Relaxed structures: IrNiAs

The amount of Cu in IrNiAs was varied, by putting it in place of one Ni atom in cells of 24 and 12 atoms. In each cell the atoms and the lattice relaxed.

IrNiAs (P4/nmm), relaxed in PBE (CP2K):
{"group": "P4/nmm", "origin": 2, "cell": {"a": 3.656, "c": 6.17}, "sites": [["As", "2c", 0.25, 0.25, 0.749], ["Ir", "2c", 0.25, 0.25, 0.3617], ["Ni", "2a", 0.25, 0.75, 0]]}

Cu substituting for Ni in IrNiAs (P4/nmm), 12.5% Cu, relaxed in PBEsol (VASP):
{"group": "I-4m2", "cell": {"a": 7.211, "c": 12.216}, "sites": [["As", "8i", 0, 0.2513, 0.625], ["As", "8i", 0, 0.2572, 0.1277], ["Cu", "2a", 0, 0, 0], ["Ir", "8i", 0, 0.2473, 0.3206], ["Ir", "8i", 0, 0.2475, 0.8192], ["Ni", "2b", 0, 0, 0.5], ["Ni", "4f", 0, 0.5, 0.5018], ["Ni", "8g", 0.2467, 0.2467, 0]]}

Cu substituting for Ni in IrNiAs (P4/nmm), 12.5% Cu, relaxed in PBE (CP2K):
{"group": "I-4m2", "cell": {"a": 7.313, "c": 12.428}, "sites": [["As", "8i", 0, 0.2514, 0.6257], ["As", "8i", 0, 0.2573, 0.1285], ["Cu", "2a", 0, 0, 0], ["Ir", "8i", 0, 0.2471, 0.3206], ["Ir", "8i", 0, 0.2474, 0.8189], ["Ni", "2b", 0, 0, 0.5], ["Ni", "4f", 0, 0.5, 0.5019], ["Ni", "8g", 0.2468, 0.2468, 0]]}

Cu substituting for Ni in IrNiAs (P4/nmm), 25% Cu, relaxed in PBEsol (VASP):
{"group": "I-42m", "cell": {"a": 5.096, "c": 12.323}, "sites": [["As", "8i", 0.2411, 0.2411, 0.628], ["Cu", "2a", 0, 0, 0], ["Ir", "8i", 0.2454, 0.2454, 0.8202], ["Ni", "2b", 0, 0, 0.5], ["Ni", "4c", 0, 0.5, 0]]}

Cu substituting for Ni in IrNiAs (P4/nmm), 25% Cu, relaxed in LAK (VASP):
{"group": "I-42m", "cell": {"a": 5.173, "c": 12.502}, "sites": [["As", "8i", 0.241, 0.241, 0.6288], ["Cu", "2a", 0, 0, 0], ["Ir", "8i", 0.2475, 0.2475, 0.8194], ["Ni", "2b", 0, 0, 0.5], ["Ni", "4c", 0, 0.5, 0]]}

Cu substituting for Ni in IrNiAs (P4/nmm), 25% Cu, relaxed in PBE (CP2K):
{"group": "I-42m", "cell": {"a": 5.173, "c": 12.531}, "sites": [["As", "8i", 0.2405, 0.2405, 0.6289], ["Cu", "2a", 0, 0, 0], ["Ir", "8i", 0.2452, 0.2452, 0.8204], ["Ni", "2b", 0, 0, 0.5], ["Ni", "4c", 0, 0.5, 0]]}
